Relaxed structures: CTe2

Hydrostatic pressure was applied to CTe2. The atoms and the lattice relaxed at each pressure.

CTe2 (Pbcn), relaxed in HSE06+D3(BJ) (VASP):
{"group": "Pbcn", "cell": {"a": 6.266, "b": 8.024, "c": 7.405}, "sites": [["C", "4c", 0, 0.3682, 0.75], ["Te", "8d", 0.2489, 0.1412, 0.3924]]}

CTe2 (Pbcn), at 0.5 GPa, relaxed in r2SCAN+D3(BJ) (our DFT code):
{"group": "Pbcn", "cell": {"a": 6.4, "b": 8.18, "c": 7.53}, "sites": [["C", "4c", 0, 0.3664, 0.75], ["Te", "8d", 0.247, 0.3582, 0.8905]]}

CTe2 (Pbcn), at 0.5 GPa, relaxed in HSE06+D3(BJ) (VASP):
{"group": "Pbcn", "cell": {"a": 6.165, "b": 7.863, "c": 7.263}, "sites": [["C", "4c", 0, 0.3715, 0.75], ["Te", "8d", 0.2451, 0.1402, 0.3955]]}

CTe2 (Pbcn), at 0.5 GPa, relaxed in LDA (CP2K):
{"group": "Pbcn", "cell": {"a": 6.172, "b": 7.865, "c": 7.269}, "sites": [["C", "4c", 0, 0.3701, 0.75], ["Te", "8d", 0.2453, 0.1452, 0.3977]]}

CTe2 (Pbcn), at 1 GPa, relaxed in r2SCAN+D3(BJ) (our DFT code):
{"group": "Pbcn", "cell": {"a": 6.317, "b": 8.036, "c": 7.412}, "sites": [["C", "4c", 0, 0.3695, 0.75], ["Te", "8d", 0.2497, 0.1403, 0.3926]]}

CTe2 (Pbcn), at 1 GPa, relaxed in HSE06+D3(BJ) (VASP):
{"group": "Pbcn", "cell": {"a": 6.09, "b": 7.744, "c": 7.158}, "sites": [["C", "4c", 0, 0.3743, 0.75], ["Te", "8d", 0.2422, 0.1397, 0.3979]]}

CTe2 (Pbcn), at 1 GPa, relaxed in LDA (CP2K):
{"group": "Pbcn", "cell": {"a": 6.11, "b": 7.763, "c": 7.165}, "sites": [["C", "4c", 0, 0.3741, 0.75], ["Te", "8d", 0.2426, 0.1436, 0.3996]]}

CTe2 (Pbcn), at 2 GPa, relaxed in r2SCAN+D3(BJ) (our DFT code):
{"group": "Pbcn", "cell": {"a": 6.251, "b": 7.194, "c": 7.472}, "sites": [["C", "4c", 0, 0.3712, 0.75], ["Te", "8d", 0.2478, 0.1427, 0.393]]}

CTe2 (Pbcn), at 2 GPa, relaxed in rVV10 (our DFT code):
{"group": "Pbcn", "cell": {"a": 6.248, "b": 7.34, "c": 7.452}, "sites": [["C", "4c", 0, 0.3735, 0.75], ["Te", "8d", 0.2446, 0.1433, 0.3957]]}

CTe2 (Pbcn), at 2 GPa, relaxed in HSE06+D3(BJ) (VASP) (doubtful: it relaxed to a cell whose proportions differ from the given one's by over 8%):
{"group": "Pbcn", "cell": {"a": 5.985, "b": 7.473, "c": 7.031}, "sites": [["C", "4c", 0, 0.3795, 0.75], ["Te", "8d", 0.2386, 0.1387, 0.4016]]}

CTe2 (Pbcn), at 2 GPa, relaxed in LDA (CP2K):
{"group": "Pbcn", "cell": {"a": 6.114, "b": 7.068, "c": 7.214}, "sites": [["C", "4c", 0, 0.3751, 0.75], ["Te", "8d", 0.2434, 0.1469, 0.4001]]}
